Crystal record: Fe7W (Im-3m)

This crystal was built from Fe (Im-3m) by replacing 12.5% of the Fe by Co in an ordered pattern, then replacing Co by W.

How was it computed?
PBEsol: plane-wave DFT (VASP), gave the structure
MACE-MPA-0: machine-learned potential, relaxed for itself
r2SCAN: meta-GGA DFT (VASP), at the PBEsol geometry
LDA (VWN): all-electron DFT (FLEUR), at the PBEsol geometry

Computing times, on virtual CPUs of a shared server
Method | k-points | One run
PBEsol (VASP) | 10×10×10 | not given
LDA (VWN) (FLEUR) | 10×10×10 | 9.2 min on 4 CPUs
r2SCAN (VASP) | 10×10×10 | not given
MACE-MPA-0 | n/a | under 1 s on 1 CPU
One run is the wall time to compute the 8-atom cell from scratch, at fixed geometry with those k-points, plus any analysis of its bands, orbitals and charges, which differs between methods.

The density of states is a broadened average over interpolated bands, and can be 20% or more from the value at the Fermi level itself. The spins were started parallel, and another order may lie lower.

Where are the atoms?
The crystal is cubic (Im-3m). Its primitive cell in extended XYZ format, in Å:
8
Lattice="-2.8408 2.8408 2.8408 2.8408 -2.8408 2.8408 2.8408 2.8408 -2.8408" pbc="T T T"
W 0 0 0
Fe 1.42 1.42 -1.42
Fe 1.42 -1.42 1.42
Fe 2.841 0 0
Fe -1.42 1.42 1.42
Fe 0 2.841 0
Fe 0 0 2.841
Fe 1.42 1.42 1.42

What is known of its stability?
At 0 K, MACE-MPA-0 finds no imaginary vibration in a supercell of 64 atoms. In PBEsol it is unstable against its elements.

What does the calculation predict?
Property | Method and value
Formation energy (eV/atom) | PBEsol gives 0.023, MACE-MPA-0 gives 0.049
Spin moment per atom (μB) | PBEsol gives 1.72, r2SCAN gives 1.88, LDA (VWN) gives 1.69
Volume per atom (Å³) | PBEsol gives 11.46, MACE-MPA-0 gives 12.12
Bulk modulus (GPa) | MACE-MPA-0 gives 207
Density of states at E_F (states/eV per atom) | PBEsol gives 0.59, r2SCAN gives 0.49, LDA (VWN) gives 0.66

It has no band gap in PBEsol, and the states at the Fermi level are mainly Fe d.